Relaxed structures: CdZnSe2

Films of CdZnSe2 with (11-20) faces were cut to different thicknesses. Each has the bulk's composition, and bare surfaces. Indices refer to the conventional cell of the ordered crystal (R3m). On the cubic axes of the simpler crystal in which Zn and Cd aren't told apart, (11-20) is of the type {110}. The in-plane lattice was held at the bulk's, and all atoms relaxed.

The (11-20) surface of CdZnSe2 (R3m), 10.3 Å film, relaxed in PBEsol:
20
Lattice="7.2155 -0.0008 0 -2.3625 6.7509 0 0 0 21.2635" pbc="T T F"
Se -1.036 6.015 6.178
Se 3.507 2.463 6.495
Cd 5.773 3.594 6.891
Zn 3.335 0.152 7.101
Cd -2.263 6.663 8.402
Se 0.209 2.516 8.537
Zn 2.527 3.291 8.553
Se 2.455 5.788 8.631
Se 3.59 2.434 10.632
Cd -1.133 3.3 10.632
Se -1.018 5.924 10.632
Zn 1.316 6.693 10.632
Se 2.455 5.788 12.632
Se 0.209 2.516 12.726
Zn 2.527 3.291 12.71
Cd -2.263 6.663 12.862
Zn 3.335 0.152 14.163
Cd 5.773 3.594 14.373
Se 3.507 2.463 14.768
Se -1.036 6.015 15.085
